Tetragonal AuHg4 from first principles

This crystal was built from AuAg4 (I4/m) by replacing Ag by Hg.

How was it computed?
The geometry is from r2SCAN (our DFT code, 500 eV cutoff) under symmetry constraints. Values from the hybrid HSE06 (our DFT code) and PBEsol (our DFT code) follow a separate relaxation.

Computing times, on virtual CPUs of a shared AMD EPYC server
Method | k-points | One run
r2SCAN (our DFT code) | 10×10×10 | 2.3 min on 1 CPU
r2SCAN (VASP) | 10×10×10 | not given
PBEsol (our DFT code) | 10×10×10 | 61 s on 1 CPU
r2SCAN+SOC (our DFT code) | 10×10×10 | 1.8 min on 4 CPUs
HSE06 (our DFT code) | 8×8×8 | 40 s on 8 CPUs
One run is the wall time to compute the 5-atom cell from scratch, at fixed geometry with those k-points, plus any analysis of its bands, orbitals and charges, which differs between methods.

The cell's proportions changed by 24% as it relaxed. A machine-learned potential finds that this structure, once disturbed, distorts and gains at least 52 meV per atom. HSE06 tends to make a metal's bands too wide and its moments too large, so a GGA is often nearer to measurement. The density of states is a broadened average over interpolated bands, and can be 20% or more from the value at the Fermi level itself.

Where are the atoms?
data_AuHg4
_symmetry_space_group_name_H-M 'I4/m'
_symmetry_Int_Tables_number 87
_cell_length_a 6.549
_cell_length_b 6.549
_cell_length_c 5.664
_cell_angle_alpha 90
_cell_angle_beta 90
_cell_angle_gamma 90
loop_
_atom_site_label
_atom_site_fract_x
_atom_site_fract_y
_atom_site_fract_z
Hg1 0.3774 0.2023 0
Au1 0 0 0

What does the calculation predict?
Property | r2SCAN | HSE06 | PBEsol
Formation energy (eV/atom) | 0.077 | 0.085 | 0.077
Volume per atom (Å³) | 24.29 | 23.95 | 21.93
Density of states at E_F (states/eV per atom) | 0.30 | 0.26 | 0.35
Highest phonon at Γ (cm⁻¹) | n/a | 102 | 109

It has no band gap in r2SCAN, and the states at the Fermi level are mainly Hg s and Hg p. It has none in HSE06 either. BEEF-vdW in the program VASP disagrees on the volume per atom, giving 28.90 Å³. The machine-learned potential SevenNet-l3i5 disagrees on the volume per atom, giving 26.98 Å³. Local-orbital LDA in the program SIESTA has no result, as it relaxes the crystal to another structure.

What is known of its stability?
At 0 K, r2SCAN finds almost no stiffness against one strain. In r2SCAN it is unstable against its elements.